Relaxed structures: GaAlP2

In GaAlP2, every P atom was replaced by N or As. Each began in the structure of GaAlP2, and the atoms and the lattice relaxed within its symmetry.

GaAlN2 (R3m), relaxed in PBEsol:
{"group": "R3m", "cell": {"a": 3.112, "c": 16.727}, "sites": [["Al", "3a", 0, 0, 0.5774], ["Ga", "3a", 0, 0, 0.4273], ["N", "3a", 0, 0, 0.0433], ["N", "3a", 0, 0, 0.9521]]}
